Computed properties of Co2Fe2Ni3 (Cm)

This crystal was built from Co2Pd2Ni3 (Cm; itself made from Ni by substitution) by replacing Pd by Fe.

How was it computed?
We optimised the atoms and lattice with plane-wave r2SCAN, keeping the symmetry. We then ran the hybrid HISS on the result.

Computing times, on virtual CPUs of a shared AMD EPYC server
Method | k-points | One run
r2SCAN | 11×11×7 | 3.4 min on 4 CPUs
HISS | 9×9×6 | 9.7 min on 12 CPUs
PBEsol+DMFT (w2dynamics) | 10×10×6 | not given
One run is the wall time to compute the 7-atom cell from scratch, at fixed geometry with those k-points, plus any analysis of its bands, orbitals and charges, which differs between methods. DMFT's k-points and times are for primitive cells, which can have fewer atoms, and one run covers its bands and all the iterations of its loop.

r2SCAN tends to overstate a metal's moments. HISS tends to make a metal's bands too wide and its moments too large, so a GGA is often nearer to measurement. HISS is a doubly range-separated hybrid on PBE, with exact exchange only at middle range. The density of states is a broadened average over interpolated bands, and can be 20% or more from the value at the Fermi level itself. Bulk Co2Fe2Ni3 was computed with parallel spins. At its relaxed geometry under PBEsol, the lower of two antiparallel starts ends about 40 meV per magnetic atom higher, and no other order was tried.

What does the calculation predict?
Property | Method and value
Formation energy (eV/atom) | r2SCAN gives −0.045
Spin moment per atom (μB) | r2SCAN gives 1.64, HISS gives 1.77
Volume per atom (Å³) | r2SCAN gives 10.97
Density of states at E_F (states/eV per atom) | r2SCAN gives 0.85, HISS gives 0.19

It has no band gap in r2SCAN, and the states at the Fermi level are mainly Ni d and Co d. It has none in HISS either. The hybrid HSE06 in a DFT program has no result, as it relaxes the crystal to another structure. Dynamical mean-field theory (PBEsol+DMFT in w2dynamics; U = 7.3 eV and J = 0.88 eV on Co d; U = 6.6 eV and J = 0.82 eV on Fe d; U = 8.5 eV and J = 0.93 eV on Ni d) describes the paramagnet at 600 K. Such results depend on U and J. The paramagnet is a bad metal, in which d electrons of Fe scatter too strongly to form quasiparticles, so it has no mass enhancement. It has unscreened d moments of up to 2.2 μB.

What is known of its stability?
At 0 K, the machine-learned potential SevenNet-l3i5 finds no imaginary vibration in a supercell of 56 atoms.

Where are the atoms?
data_Co2Fe2Ni3
_symmetry_space_group_name_H-M 'Cm'
_symmetry_Int_Tables_number 8
_cell_length_a 7.805
_cell_length_b 3.551
_cell_length_c 5.627
_cell_angle_alpha 90
_cell_angle_beta 99.92
_cell_angle_gamma 90
loop_
_atom_site_label
_atom_site_fract_x
_atom_site_fract_y
_atom_site_fract_z
Co1 0.146 0 0.4326
Co2 0.2809 0 0.8552
Ni1 0.5708 0 0.7166
Ni2 0.7145 0 0.14
Ni3 0.4305 0 0.2857
Fe1 0.9993 0 0.0054
Fe2 0.8579 0 0.5645